Relaxed structures: CaCuO2

In CaCuO2, every Ca atom was replaced by Mg, Sr or Ba. Each began in the structure of CaCuO2, and the atoms and the lattice relaxed within its symmetry.

CaCuO2 (P4/mmm), relaxed in PBEsol+D4 (our DFT code):
{"group": "P4/mmm", "cell": {"a": 3.805, "c": 3.122}, "sites": [["Ca", "1c", 0.5, 0.5, 0], ["Cu", "1b", 0, 0, 0.5], ["O", "2e", 0, 0.5, 0.5]]}

MgCuO2 (P4/mmm), unstable to distortion according to a learned potential, relaxed in r2SCAN (our DFT code):
{"group": "P4/mmm", "cell": {"a": 3.739, "c": 2.853}, "sites": [["Cu", "1b", 0, 0, 0.5], ["Mg", "1c", 0.5, 0.5, 0], ["O", "2e", 0, 0.5, 0.5]]}

MgCuO2 (P4/mmm), unstable to distortion according to a learned potential, relaxed in PBEsol (VASP):
{"group": "P4/mmm", "cell": {"a": 3.738, "c": 2.852}, "sites": [["Cu", "1b", 0, 0, 0.5], ["Mg", "1c", 0.5, 0.5, 0], ["O", "2e", 0, 0.5, 0.5]]}

MgCuO2 (P4/mmm), unstable to distortion according to a learned potential, relaxed in PBEsol+D4 (our DFT code):
{"group": "P4/mmm", "cell": {"a": 3.724, "c": 2.836}, "sites": [["Cu", "1b", 0, 0, 0.5], ["Mg", "1c", 0.5, 0.5, 0], ["O", "2e", 0, 0.5, 0.5]]}

MgCuO2 (P4/mmm), unstable to distortion according to a learned potential, relaxed in r2SCAN+D3(BJ) (our DFT code):
{"group": "P4/mmm", "cell": {"a": 3.726, "c": 2.83}, "sites": [["Cu", "1b", 0, 0, 0.5], ["Mg", "1c", 0.5, 0.5, 0], ["O", "2e", 0, 0.5, 0.5]]}

MgCuO2 (P4/mmm), unstable to distortion according to a learned potential, relaxed in OFR2 (VASP):
{"group": "P4/mmm", "cell": {"a": 3.736, "c": 2.838}, "sites": [["Cu", "1b", 0, 0, 0.5], ["Mg", "1c", 0.5, 0.5, 0], ["O", "2e", 0, 0.5, 0.5]]}

MgCuO2 (P4/mmm), unstable to distortion according to a learned potential, relaxed in BLYP (SIESTA):
{"group": "P4/mmm", "cell": {"a": 3.832, "c": 2.941}, "sites": [["Cu", "1b", 0, 0, 0.5], ["Mg", "1c", 0.5, 0.5, 0], ["O", "2e", 0, 0.5, 0.5]]}

SrCuO2 (P4/mmm), relaxed in PBEsol+D4 (our DFT code):
{"group": "P4/mmm", "cell": {"a": 3.873, "c": 3.399}, "sites": [["Cu", "1b", 0, 0, 0.5], ["O", "2e", 0, 0.5, 0.5], ["Sr", "1c", 0.5, 0.5, 0]]}

SrCuO2 (P4/mmm), relaxed in BLYP (SIESTA):
{"group": "P4/mmm", "cell": {"a": 4.021, "c": 3.535}, "sites": [["Cu", "1b", 0, 0, 0.5], ["O", "2e", 0, 0.5, 0.5], ["Sr", "1c", 0.5, 0.5, 0]]}

BaCuO2 (P4/mmm), relaxed in PBEsol+D4 (our DFT code):
{"group": "P4/mmm", "cell": {"a": 3.926, "c": 3.765}, "sites": [["Ba", "1c", 0.5, 0.5, 0], ["Cu", "1b", 0, 0, 0.5], ["O", "2e", 0, 0.5, 0.5]]}

BaCuO2 (P4/mmm), relaxed in r2SCAN+D3(BJ) (our DFT code):
{"group": "P4/mmm", "cell": {"a": 3.954, "c": 3.81}, "sites": [["Ba", "1c", 0.5, 0.5, 0], ["Cu", "1b", 0, 0, 0.5], ["O", "2e", 0, 0.5, 0.5]]}

BaCuO2 (P4/mmm), relaxed in OFR2 (VASP):
{"group": "P4/mmm", "cell": {"a": 3.952, "c": 3.787}, "sites": [["Ba", "1c", 0.5, 0.5, 0], ["Cu", "1b", 0, 0, 0.5], ["O", "2e", 0, 0.5, 0.5]]}

BaCuO2 (P4/mmm), relaxed in BLYP (SIESTA):
{"group": "P4/mmm", "cell": {"a": 4.107, "c": 3.893}, "sites": [["Ba", "1c", 0.5, 0.5, 0], ["Cu", "1b", 0, 0, 0.5], ["O", "2e", 0, 0.5, 0.5]]}

SrCuO2 (P4/mmm), held on the lattice of CaCuO2, spin-polarized, relaxed in r2SCAN (our DFT code):
{"group": "P4/mmm", "cell": {"a": 3.834, "c": 3.163}, "sites": [["Cu", "1b", 0, 0, 0.5], ["O", "2e", 0, 0.5, 0.5], ["Sr", "1c", 0.5, 0.5, 0]]}

SrCuO2 (P4/mmm), held on the lattice of CaCuO2, spin-polarized, relaxed in PBEsol (VASP):
{"group": "P4/mmm", "cell": {"a": 3.825, "c": 3.151}, "sites": [["Cu", "1b", 0, 0, 0.5], ["O", "2e", 0, 0.5, 0.5], ["Sr", "1c", 0.5, 0.5, 0]]}

SrCuO2 (P4/mmm), held on the lattice of CaCuO2, spin-polarized, relaxed in PBEsol+D4 (our DFT code):
{"group": "P4/mmm", "cell": {"a": 3.806, "c": 3.12}, "sites": [["Cu", "1b", 0, 0, 0.5], ["O", "2e", 0, 0.5, 0.5], ["Sr", "1c", 0.5, 0.5, 0]]}

SrCuO2 (P4/mmm), held on the lattice of CaCuO2, spin-polarized, relaxed in r2SCAN+D3(BJ) (our DFT code):
{"group": "P4/mmm", "cell": {"a": 3.821, "c": 3.136}, "sites": [["Cu", "1b", 0, 0, 0.5], ["O", "2e", 0, 0.5, 0.5], ["Sr", "1c", 0.5, 0.5, 0]]}

SrCuO2 (P4/mmm), held on the lattice of CaCuO2, spin-polarized, relaxed in OFR2 (VASP):
{"group": "P4/mmm", "cell": {"a": 3.828, "c": 3.151}, "sites": [["Cu", "1b", 0, 0, 0.5], ["O", "2e", 0, 0.5, 0.5], ["Sr", "1c", 0.5, 0.5, 0]]}

SrCuO2 (P4/mmm), held on the lattice of CaCuO2, spin-polarized, relaxed in BLYP (SIESTA):
{"group": "P4/mmm", "cell": {"a": 3.939, "c": 3.256}, "sites": [["Cu", "1b", 0, 0, 0.5], ["O", "2e", 0, 0.5, 0.5], ["Sr", "1c", 0.5, 0.5, 0]]}
